Relaxed structures: Ti2InC

The amount of Ag in Ti2InC was varied, by putting it in place of one In atom in cells of 32 and 16 atoms. In each cell the atoms and the lattice relaxed.

Ag substituting for In in Ti2InC (P63/mmc), 12.5% Ag, relaxed in r2SCAN (VASP):
{"group": "P-6m2", "cell": {"a": 6.242, "c": 14.191}, "sites": [["Ag", "1a", 0, 0, 0], ["C", "2i", "2/3", "1/3", 0.2493], ["C", "6n", 0.1666, 0.3333, 0.2502], ["In", "1d", "1/3", "2/3", 0.5], ["In", "3j", 0.0028, 0.5014, 0], ["In", "3k", 0.3334, 0.1667, 0.5], ["Ti", "2g", 0, 0, 0.3293], ["Ti", "2h", "1/3", "2/3", 0.1717], ["Ti", "6n", 0.3309, 0.1655, 0.1712], ["Ti", "6n", 0.5001, 0.0002, 0.3287]]}

Ag substituting for In in Ti2InC (P63/mmc), 12.5% Ag, relaxed in PBEsol (VASP):
{"group": "P-6m2", "cell": {"a": 6.19, "c": 14.072}, "sites": [["Ag", "1a", 0, 0, 0], ["C", "2i", "2/3", "1/3", 0.2492], ["C", "6n", 0.1666, 0.3332, 0.25], ["In", "1d", "1/3", "2/3", 0.5], ["In", "3j", 0.0027, 0.5013, 0], ["In", "3k", 0.3334, 0.1667, 0.5], ["Ti", "2g", 0, 0, 0.3292], ["Ti", "2h", "1/3", "2/3", 0.1715], ["Ti", "6n", 0.3313, 0.1656, 0.171], ["Ti", "6n", 0.5001, 0.0001, 0.3286]]}

Ag substituting for In in Ti2InC (P63/mmc), 25% Ag, relaxed in r2SCAN (VASP):
16
Lattice="3.1139 0 0 -1.557 2.6968 0 0 0 28.2441" pbc="T T T"
C 0 0 0.048
Ti 0 1.798 1.189
Ag 1.557 0.899 3.531
Ti 0 1.798 5.872
C 0 0 7.013
Ti 1.557 0.899 8.137
In 0 1.798 10.561
Ti 1.557 0.899 12.989
C 0 0 14.107
Ti 0 1.798 15.227
In 1.557 0.899 17.653
Ti 0 1.798 20.078
C 0 0 21.198
Ti 1.557 0.899 22.317
In 0 1.798 24.744
Ti 1.557 0.899 27.168

Ag substituting for In in Ti2InC (P63/mmc), 25% Ag, relaxed in PBEsol (VASP):
16
Lattice="3.0866 0 0 -1.5433 2.6731 0 0 0 28.0129" pbc="T T T"
C 0 0 0.058
Ti 0 1.782 1.187
Ag 1.543 0.891 3.502
Ti 0 1.782 5.817
C 0 0 6.945
Ti 1.543 0.891 8.061
In 0 1.782 10.468
Ti 1.543 0.891 12.878
C 0 0 13.988
Ti 0 1.782 15.099
In 1.543 0.891 17.508
Ti 0 1.782 19.917
C 0 0 21.028
Ti 1.543 0.891 22.138
In 0 1.782 24.548
Ti 1.543 0.891 26.955

Ag substituting for In in Ti2InC (P63/mmc), 25% Ag, relaxed in PBE (GPAW):
16
Lattice="3.1218 0 0 -1.5609 2.7036 0 0 0 28.34" pbc="T T T"
C 0 0 0.045
Ti 0 1.802 1.179
Ag 1.561 0.901 3.543
Ti 0 1.802 5.906
C 0 0 7.04
Ti 1.561 0.901 8.163
In 0 1.802 10.599
Ti 1.561 0.901 13.039
C 0 0 14.156
Ti 0 1.802 15.274
In 1.561 0.901 17.713
Ti 0 1.802 20.151
C 0 0 21.269
Ti 1.561 0.901 22.386
In 0 1.802 24.826
Ti 1.561 0.901 27.262
